Relaxed structures: BaZnInGa2

In BaZnInGa2, every Zn atom was replaced by Ag or Au. Each began in the structure of BaZnInGa2, and the atoms and the lattice relaxed within its symmetry.

BaZnInGa2 (Imm2), relaxed in LDA (GPAW):
{"group": "Imm2", "cell": {"a": 4.479, "b": 4.487, "c": 11.051}, "sites": [["Ba", "2a", 0, 0, 0.0004], ["Ga", "2a", 0, 0, 0.6102], ["Ga", "2b", 0, 0.5, 0.7536], ["In", "2b", 0, 0.5, 0.2522], ["Zn", "2a", 0, 0, 0.3834]]}

BaZnInGa2 (Imm2), relaxed in vdW-DF-cx (SIESTA):
{"group": "Imm2", "cell": {"a": 4.584, "b": 4.592, "c": 11.267}, "sites": [["Ba", "2a", 0, 0, 0.0001], ["Ga", "2a", 0, 0, 0.389], ["Ga", "2b", 0, 0.5, 0.7471], ["In", "2b", 0, 0.5, 0.2488], ["Zn", "2a", 0, 0, 0.6151]]}

BaAgInGa2 (Imm2), relaxed in PBEsol (our DFT code) (doubtful: two programs disagree under PBEsol):
{"group": "Imm2", "cell": {"a": 4.545, "b": 4.56, "c": 11.496}, "sites": [["Ag", "2a", 0, 0, 0.384], ["Ba", "2a", 0, 0, 0.0036], ["Ga", "2a", 0, 0, 0.6115], ["Ga", "2b", 0, 0.5, 0.7511], ["In", "2b", 0, 0.5, 0.2496]]}

BaAgInGa2 (Imm2), relaxed in LDA (GPAW):
{"group": "Imm2", "cell": {"a": 4.494, "b": 4.538, "c": 11.269}, "sites": [["Ag", "2a", 0, 0, 0.3822], ["Ba", "2a", 0, 0, 0.0044], ["Ga", "2a", 0, 0, 0.6108], ["Ga", "2b", 0, 0.5, 0.7526], ["In", "2b", 0, 0.5, 0.2499]]}

BaAgInGa2 (Imm2), relaxed in vdW-DF-cx (SIESTA):
{"group": "Imm2", "cell": {"a": 4.588, "b": 4.593, "c": 11.624}, "sites": [["Ag", "2a", 0, 0, 0.3858], ["Ba", "2a", 0, 0, 0.0023], ["Ga", "2a", 0, 0, 0.6118], ["Ga", "2b", 0, 0.5, 0.7507], ["In", "2b", 0, 0.5, 0.2493]]}

BaAuInGa2 (Imm2), relaxed in PBEsol (our DFT code):
{"group": "Imm2", "cell": {"a": 4.541, "b": 4.613, "c": 11.284}, "sites": [["Au", "2a", 0, 0, 0.3822], ["Ba", "2a", 0, 0, 0.0042], ["Ga", "2a", 0, 0, 0.6102], ["Ga", "2b", 0, 0.5, 0.7537], ["In", "2b", 0, 0.5, 0.2495]]}

BaAuInGa2 (Imm2), relaxed in LDA (GPAW):
{"group": "Imm2", "cell": {"a": 4.498, "b": 4.578, "c": 11.147}, "sites": [["Au", "2a", 0, 0, 0.3814], ["Ba", "2a", 0, 0, 0.0047], ["Ga", "2a", 0, 0, 0.6105], ["Ga", "2b", 0, 0.5, 0.7539], ["In", "2b", 0, 0.5, 0.2494]]}

BaAuInGa2 (Imm2), relaxed in vdW-DF-cx (SIESTA):
{"group": "Imm2", "cell": {"a": 4.587, "b": 4.642, "c": 11.394}, "sites": [["Au", "2a", 0, 0, 0.3842], ["Ba", "2a", 0, 0, 0.003], ["Ga", "2a", 0, 0, 0.6114], ["Ga", "2b", 0, 0.5, 0.7523], ["In", "2b", 0, 0.5, 0.249]]}

BaAuInGa2 (Imm2), held on the lattice of BaZnInGa2, relaxed in r2SCAN (our DFT code):
{"group": "Imm2", "cell": {"a": 4.569, "b": 4.589, "c": 11.352}, "sites": [["Au", "2a", 0, 0, 0.6166], ["Ba", "2a", 0, 0, 0.9973], ["Ga", "2a", 0, 0, 0.3881], ["Ga", "2b", 0, 0.5, 0.7467], ["In", "2b", 0, 0.5, 0.2515]]}

BaAuInGa2 (Imm2), held on the lattice of BaZnInGa2, relaxed in PBEsol (our DFT code):
{"group": "Imm2", "cell": {"a": 4.521, "b": 4.532, "c": 11.234}, "sites": [["Au", "2a", 0, 0, 0.6164], ["Ba", "2a", 0, 0, 0.9964], ["Ga", "2a", 0, 0, 0.3892], ["Ga", "2b", 0, 0.5, 0.7464], ["In", "2b", 0, 0.5, 0.2517]]}

BaAuInGa2 (Imm2), held on the lattice of BaZnInGa2, relaxed in LDA (GPAW):
{"group": "Imm2", "cell": {"a": 4.479, "b": 4.487, "c": 11.05}, "sites": [["Au", "2a", 0, 0, 0.3825], ["Ba", "2a", 0, 0, 0.0043], ["Ga", "2a", 0, 0, 0.6113], ["Ga", "2b", 0, 0.5, 0.7537], ["In", "2b", 0, 0.5, 0.2482]]}

BaAuInGa2 (Imm2), held on the lattice of BaZnInGa2, relaxed in vdW-DF-cx (SIESTA):
{"group": "Imm2", "cell": {"a": 4.583, "b": 4.591, "c": 11.267}, "sites": [["Au", "2a", 0, 0, 0.6155], ["Ba", "2a", 0, 0, 0.9972], ["Ga", "2a", 0, 0, 0.3881], ["Ga", "2b", 0, 0.5, 0.7474], ["In", "2b", 0, 0.5, 0.2519]]}
